Relaxed structures: Hf2SeTe3

In Hf2SeTe3, one Se atom in 4 was replaced by P or Cl. All runs used one cell of 24 atoms, in which the atoms and the lattice relaxed.

P substituting for Se in Hf2SeTe3 (P3m1), 1 in 4, relaxed in PBE+D3(BJ) (VASP):
{"group": "P3m1", "cell": {"a": 7.66, "c": 13.304}, "sites": [["Hf", "1a", 0, 0, 0.755], ["Hf", "1b", "1/3", "2/3", 0.239], ["Hf", "3d", 0.0005, 0.5002, 0.7528], ["Hf", "3d", 0.3635, 0.1817, 0.2331], ["P", "1a", 0, 0, 0.1674], ["Se", "3d", 0.0078, 0.5039, 0.116], ["Te", "1a", 0, 0, 0.3625], ["Te", "1b", "1/3", "2/3", 0.6138], ["Te", "1b", "1/3", "2/3", 0.8916], ["Te", "3d", 0.3316, 0.1658, 0.6141], ["Te", "3d", 0.3334, 0.1667, 0.8928], ["Te", "3d", 0.5001, 0.0002, 0.3814]]}

Cl substituting for Se in Hf2SeTe3 (P3m1), 1 in 4, relaxed in PBE+D3(BJ) (VASP):
{"group": "P3m1", "cell": {"a": 7.551, "c": 13.487}, "sites": [["Cl", "1a", 0, 0, 0.1236], ["Hf", "1a", 0, 0, 0.7548], ["Hf", "1b", "1/3", "2/3", 0.2346], ["Hf", "3d", 0.0001, 0.5001, 0.7548], ["Hf", "3d", 0.3422, 0.1711, 0.2382], ["Se", "3d", 0.0013, 0.5007, 0.119], ["Te", "1a", 0, 0, 0.3735], ["Te", "1b", "1/3", "2/3", 0.6156], ["Te", "1b", "1/3", "2/3", 0.893], ["Te", "3d", 0.3329, 0.1665, 0.6161], ["Te", "3d", 0.3336, 0.1668, 0.8937], ["Te", "3d", 0.5006, 0.0012, 0.3798]]}
